Co2Cu4Al5In3 (C2)

This crystal was built from FeCu2Al4 (I4/mmm) by replacing 37.5% of the Al by In in an ordered pattern, then replacing Fe by Co.

We optimised the atoms and lattice with plane-wave PBEsol in VASP, keeping the symmetry. For comparison we relaxed it with the machine-learned potential PET-OMat-S.

Computing times, on virtual CPUs of a shared AMD EPYC server
Method | k-points | One run
PBEsol (VASP) | 5×5×5 | not given
r2SCAN (GPAW) | 5×5×5 | 4 min on 8 CPUs
PET-OMat-S | n/a | under 1 s on 1 CPU
PBEsol+DMFT (w2dynamics) | 6×6×6 | not given
One run is the wall time to compute the 14-atom cell from scratch, at fixed geometry with those k-points, plus any analysis of its bands, orbitals and charges, which differs between methods. DMFT's k-points and times are for primitive cells, which can have fewer atoms, and one run covers its bands and all the iterations of its loop.

The properties listed below are for a state with no moment on Co. The density of states is a broadened average over interpolated bands, and can be 20% or more from the value at the Fermi level itself.

data_Co2Cu4Al5In3
_symmetry_space_group_name_H-M 'C2'
_symmetry_Int_Tables_number 5
_cell_length_a 5.961
_cell_length_b 11.894
_cell_length_c 5.943
_cell_angle_alpha 90
_cell_angle_beta 90.58
_cell_angle_gamma 90
loop_
_atom_site_label
_atom_site_fract_x
_atom_site_fract_y
_atom_site_fract_z
Al1 0 0.1433 0
In1 0 0.6333 0.5
Al2 0 0.3661 0
Al3 0 0.8684 0.5
Al4 0 0.627 0
Al5 0 0.1337 0.5
In2 0 0.8556 0
In3 0 0.368 0.5
Co1 0.2396 0.2445 0.2456
Cu1 0.2293 0.0126 0.236
Cu2 0.2651 0.4953 0.2358

Property | Method and value
Formation energy (eV/atom) | PBEsol gives −0.168, PET-OMat-S gives −0.145
Volume per atom (Å³) | PBEsol gives 15.05, PET-OMat-S gives 15.58
Bulk modulus (GPa) | PET-OMat-S gives 104
Density of states within 0.4 eV of E_F (states/eV per atom) | PBEsol gives 0.35

It has no band gap in PBEsol. Dynamical mean-field theory (PBEsol+DMFT in w2dynamics; U = 7.3 eV and J = 0.88 eV on Co d) describes the paramagnet at 600 K. Such results depend on U and J. The paramagnet is a Fermi liquid. It has a mass enhancement of 1.2 and no large unscreened d moment.

At 0 K, PET-OMat-S finds no imaginary vibration at the zone centre.